Computed properties of MgSe2O5 (C2/c)

This crystal was modelled from CdSe2O5 (C2/c) by replacing Cd by Mg.

PBEsol: plane-wave DFT (VASP), gave the structure
HSE06@PBE: hybrid DFT (GPAW), at the PBEsol geometry
SevenNet-l3i5: machine-learned potential, relaxed for itself
mBJ: DFT with a model potential (VASP), at the PBEsol geometry

Computing times, on virtual CPUs of a shared server
Method | k-points | One run
PBEsol (VASP) | 4×4×5 | not given
mBJ (VASP) | 4×4×5 | not given
HSE06@PBE (GPAW) | 3×3×3 | 3.9 min on 8 CPUs
SevenNet-l3i5 | n/a | 1.1 s on 1 CPU
One run is the wall time to compute the 16-atom cell from scratch, at fixed geometry with those k-points, plus any analysis of its bands, orbitals and charges, which differs between methods.

The HSE06@PBE k-mesh misses a band edge, which was reached by a step of 0.10 eV along the PBEsol bands. In PBEsol, the conduction edge lies off the points of symmetry and was only roughly located, which at times puts the electron mass 10% or more off. In PBEsol, the valence edge lies off the points of symmetry and was only roughly located, which at times puts the hole mass 10% or more off.

{"space_group": "C2/c (No. 15)", "abc_angstrom": [7.933, 10.657, 5.575], "angles": [90, 116.04, 90], "sites": [["O", "4e", 0, 0.0738, 0.75], ["O", "8f", 0.1481, 0.4362, 0.1636], ["O", "8f", 0.3142, 0.2108, 0.2798], ["Se", "8f", 0.1557, 0.1391, 0.6153], ["Mg", "4e", 0, 0.5816, 0.25]]}

Mg has 6 O at 2.08 to 2.12 Å; Se has 3 O at 1.68 to 1.84 Å.

At 0 K, PBEsol finds no imaginary vibration at the zone centre.

Band gap (eV): PBEsol gives 3.26, HSE06@PBE gives 4.69, mBJ gives 4.28
Formation energy (eV/atom): PBEsol gives −1.406, SevenNet-l3i5 gives −1.307
Volume per atom (Å³): PBEsol gives 13.23, SevenNet-l3i5 gives 14.12
Bulk modulus (GPa): PBEsol gives 48, SevenNet-l3i5 gives 38
Harmonic-mean electron mass (m_e): PBEsol gives 1.671, mBJ gives 2.063
Harmonic-mean hole mass (m_e): PBEsol gives 1.91, mBJ gives 2.06

In PBEsol the gap is indirect; the valence edge is mainly O p; the conduction edge is mainly Se p and O p.